Relaxed structures: PdNi3Ge4

In PdNi3Ge4, every Ge atom was replaced by Si or Sn. Each began in the structure of PdNi3Ge4, and the atoms and the lattice relaxed within its symmetry.

PdNi3Ge4 (Pm), relaxed in PBE (CP2K):
{"group": "Pm", "cell": {"a": 5.532, "b": 3.539, "c": 6.014, "beta": 90.19}, "sites": [["Ge", "1a", 0.196, 0, 0.5942], ["Ge", "1a", 0.6883, 0, 0.8995], ["Ge", "1b", 0.3248, 0.5, 0.0798], ["Ge", "1b", 0.7963, 0.5, 0.4258], ["Ni", "1a", 0.5024, 0, 0.3142], ["Ni", "1b", 0.4899, 0.5, 0.6931], ["Ni", "1b", 0.9988, 0.5, 0.8044], ["Pd", "1a", 0.0036, 0, 0.1891]]}

PdNi3Si4 (Pm), relaxed in PBEsol (VASP):
{"group": "Pm", "cell": {"a": 5.249, "b": 3.353, "c": 5.697, "beta": 90.27}, "sites": [["Ni", "1a", 0.5062, 0, 0.3155], ["Ni", "1b", 0.4873, 0.5, 0.6885], ["Ni", "1b", 0.9945, 0.5, 0.806], ["Pd", "1a", 0.0066, 0, 0.1855], ["Si", "1a", 0.1858, 0, 0.5924], ["Si", "1a", 0.674, 0, 0.9054], ["Si", "1b", 0.3367, 0.5, 0.074], ["Si", "1b", 0.809, 0.5, 0.4327]]}

PdNi3Si4 (Pm), held on the lattice of PdNi3Ge4, relaxed in PBEsol (VASP):
{"group": "Pm", "cell": {"a": 5.425, "b": 3.47, "c": 5.875, "beta": 90.22}, "sites": [["Ni", "1a", 0.5024, 0, 0.3115], ["Ni", "1b", 0.4923, 0.5, 0.6941], ["Ni", "1b", 0.9995, 0.5, 0.8007], ["Pd", "1a", 0.0023, 0, 0.1889], ["Si", "1a", 0.1915, 0, 0.5913], ["Si", "1a", 0.6771, 0, 0.9081], ["Si", "1b", 0.3304, 0.5, 0.0734], ["Si", "1b", 0.8047, 0.5, 0.432]]}

PdNi3Si4 (Pm), held on the lattice of PdNi3Ge4, relaxed in PBE (CP2K):
{"group": "Pm", "cell": {"a": 5.531, "b": 3.539, "c": 6.014, "beta": 90.19}, "sites": [["Ni", "1a", 0.4998, 0, 0.309], ["Ni", "1b", 0.0032, 0.5, 0.797], ["Ni", "1b", 0.4954, 0.5, 0.6977], ["Pd", "1a", 0.9992, 0, 0.1914], ["Si", "1a", 0.1948, 0, 0.5905], ["Si", "1a", 0.6779, 0, 0.9099], ["Si", "1b", 0.328, 0.5, 0.0727], ["Si", "1b", 0.8019, 0.5, 0.4318]]}
